SrIn2As2 (R-3m)

This crystal was derived from SrAl2As2 (R-3m) by replacing Al by In.

Method
Structure relaxed by r2SCAN in the program VASP. Also run on that structure: RPA@r2SCAN (VASP). Relaxed separately: PBEsol (VASP) and the machine-learned potential SevenNet-l3i5.

Computing times, on virtual CPUs of a shared AMD EPYC server
Method | k-points | One run
r2SCAN (VASP) | 11×11×11 | not given
r2SCAN (GPAW) | 11×11×11 | 18 min on 8 CPUs
PBEsol (VASP) | 11×11×11 | not given
r2SCAN+rVV10 (VASP) | 11×11×11 | not given
HSE06 (VASP) | 10×10×10 | not given
RPA@r2SCAN (VASP) | n/a | not given
SevenNet-l3i5 | n/a | under 1 s on 1 CPU
One run is the wall time to compute the 5-atom cell from scratch, at fixed geometry with those k-points, plus any analysis of its bands, orbitals and charges, which differs between methods. HSE06 (VASP) takes its exact exchange from every second k-point along each axis. The RPA's time for a cell covers about twenty starts of its program, on the primitive cell and several k-meshes, which count as one run.

The RPA's numerical error is about 5 meV per atom in a crystal with a clear gap and 15 in one without, or at times three times that, so it doesn't resolve smaller differences.

Structure
data_SrIn2As2
_symmetry_space_group_name_H-M 'R-3m'
_symmetry_Int_Tables_number 166
_cell_length_a 4.26
_cell_length_b 4.26
_cell_length_c 27.304
_cell_angle_alpha 90
_cell_angle_beta 90
_cell_angle_gamma 120
loop_
_atom_site_label
_atom_site_fract_x
_atom_site_fract_y
_atom_site_fract_z
In1 0 0 0.4489
As1 0 0 0.2606
Sr1 0 0 0

Sr has 6 As at 3.16 Å.

Properties
Method | Formation energy (eV/atom) | Volume per atom (Å³) | Bulk modulus (GPa)
r2SCAN | −0.806 | 28.60 | n/a
PBEsol | −0.606 | 27.97 | n/a
RPA@r2SCAN | −0.725 | n/a | n/a
SevenNet-l3i5 | −0.630 | 29.50 | 39

It has no band gap in r2SCAN.

Experiment
A sample of this composition has been made, with a cell that fits P63/mmc (Ogunbunmi et al., 2021).

Stability
At 0 K, SevenNet-l3i5 finds no imaginary vibration in a supercell of 80 atoms.